Monoclinic Fe3Ru5 from first principles

Fe3Ru5 was modelled from Fe3Ir5 (Cmmm) by replacing Ir by Ru.

Method
The geometry is from PBEsol (420 eV cutoff) under symmetry constraints. Single-point runs followed with the hybrid HSE06. Values from the machine-learned potential MACE-MPA-0 follow a separate relaxation.

Computing times, on virtual CPUs of a shared AMD EPYC server
Method | k-points | One run
PBEsol | 8×6×3 | 87 s on 2 CPUs
r2SCAN | 8×6×3 | 99 s on 2 CPUs
HSE06 | 8×6×3 | 2 min on 16 CPUs
MACE-MPA-0 | n/a | under 1 s on 1 CPU
PBEsol+DMFT (w2dynamics) | 10×8×8 | not given
One run is the wall time to compute the 16-atom cell from scratch, at fixed geometry with those k-points, plus any analysis of its bands, orbitals and charges, which differs between methods. DMFT's k-points and times are for primitive cells, which can have fewer atoms, and one run covers its bands and all the iterations of its loop.

To within 0.02 Å, the relaxed crystal has the higher symmetry Cmmm. In a test of crystals so near a higher symmetry, about one in twenty had stopped over 1 meV per atom short of its minimum. HSE06 tends to make a metal's bands too wide and its moments too large, so a GGA is often nearer to measurement. Bulk Fe3Ru5 was computed with one antiparallel order, which can lower its symmetry. At its relaxed geometry under PBEsol, the parallel order ends within 15 meV per magnetic atom, so the true order is left open.

Structure
The crystal is monoclinic (P2/m). Its 16-atom cell in extended XYZ format, in Å:
16
Lattice="0 0 3.6903 3.6245 -3.6883 0 7.2573 7.385 0" pbc="T T T"
Fe 0 0 0
Fe 3.627 -1.845 1.845
Fe 3.626 1.849 1.845
Fe 3.629 3.692 0
Fe 7.256 1.847 1.845
Fe 7.255 5.542 1.845
Ru 3.627 0.002 0
Ru 1.814 1.846 0
Ru 1.812 -1.844 0
Ru 1.745 -0.006 1.845
Ru 5.508 0.01 1.845
Ru 7.255 3.695 0
Ru 5.443 5.539 0
Ru 5.441 1.848 0
Ru 5.374 3.686 1.845
Ru 9.136 3.703 1.845

Stability
At 0 K, MACE-MPA-0 finds no imaginary vibration in a supercell of 64 atoms. In PBEsol it is unstable against its elements.

Properties
Method | Formation energy (eV/atom) | Spin moment per atom (μB) | Volume per atom (Å³) | Bulk modulus (GPa)
PBEsol | 0.127 | 0.00 | 12.35 | n/a
HSE06 | n/a | 0.24 | n/a | n/a
MACE-MPA-0 | 0.160 | n/a | 13.01 | 221

It has no band gap in PBEsol, and the states at the Fermi level are mainly Ru d and Fe d. It has none in HSE06 either. Dynamical mean-field theory (PBEsol+DMFT in w2dynamics; U = 6.6 eV and J = 0.82 eV on Fe d; U = 4.7 eV and J = 0.62 eV on Ru d) describes the paramagnet at 600 K. Such results depend on U and J. The paramagnet is a Fermi liquid. It has a mass enhancement of 1.8 and unscreened d moments of up to 1.0 μB.